Relaxed structures: CsAuTe

Biaxial strain was applied to CsAuTe in the (001) plane. Positive strain is tensile. The atoms and the rest of the lattice relaxed, so that the only stress is the imposed one.

CsAuTe (Pmma), relaxed in PBEsol (VASP) (doubtful):
{"group": "Pmma", "cell": {"a": 5.924, "b": 5.389, "c": 7.246}, "sites": [["Au", "2a", 0, 0, 0], ["Cs", "2f", 0.25, 0.5, 0.7134], ["Te", "2e", 0.25, 0, 0.2971]]}

CsAuTe (Pmma), -1.2% biaxial strain in the (001) plane, relaxed in PBEsol (VASP):
{"group": "Pmma", "cell": {"a": 5.853, "b": 5.324, "c": 7.333}, "sites": [["Au", "2a", 0, 0, 0], ["Cs", "2f", 0.25, 0.5, 0.7102], ["Te", "2e", 0.25, 0, 0.2958]]}

CsAuTe (Pmma), -2.4% biaxial strain in the (001) plane, relaxed in PBEsol (VASP):
{"group": "Pmma", "cell": {"a": 5.781, "b": 5.259, "c": 7.42}, "sites": [["Au", "2a", 0, 0, 0], ["Cs", "2f", 0.25, 0.5, 0.7072], ["Te", "2e", 0.25, 0, 0.2945]]}

CsAuTe (Pmma), -3.6% biaxial strain in the (001) plane, relaxed in PBEsol (VASP) (doubtful):
{"group": "Pmma", "cell": {"a": 5.71, "b": 5.194, "c": 7.509}, "sites": [["Au", "2a", 0, 0, 0], ["Cs", "2f", 0.25, 0.5, 0.704], ["Te", "2e", 0.25, 0, 0.2931]]}

CsAuTe (Pmma), -3.6% biaxial strain in the (001) plane, other dimensions held, relaxed in PBEsol (VASP):
{"group": "Pmma", "cell": {"a": 5.71, "b": 5.194, "c": 7.246}, "sites": [["Au", "2a", 0, 0, 0], ["Cs", "2f", 0.25, 0.5, 0.7068], ["Te", "2e", 0.25, 0, 0.3029]]}
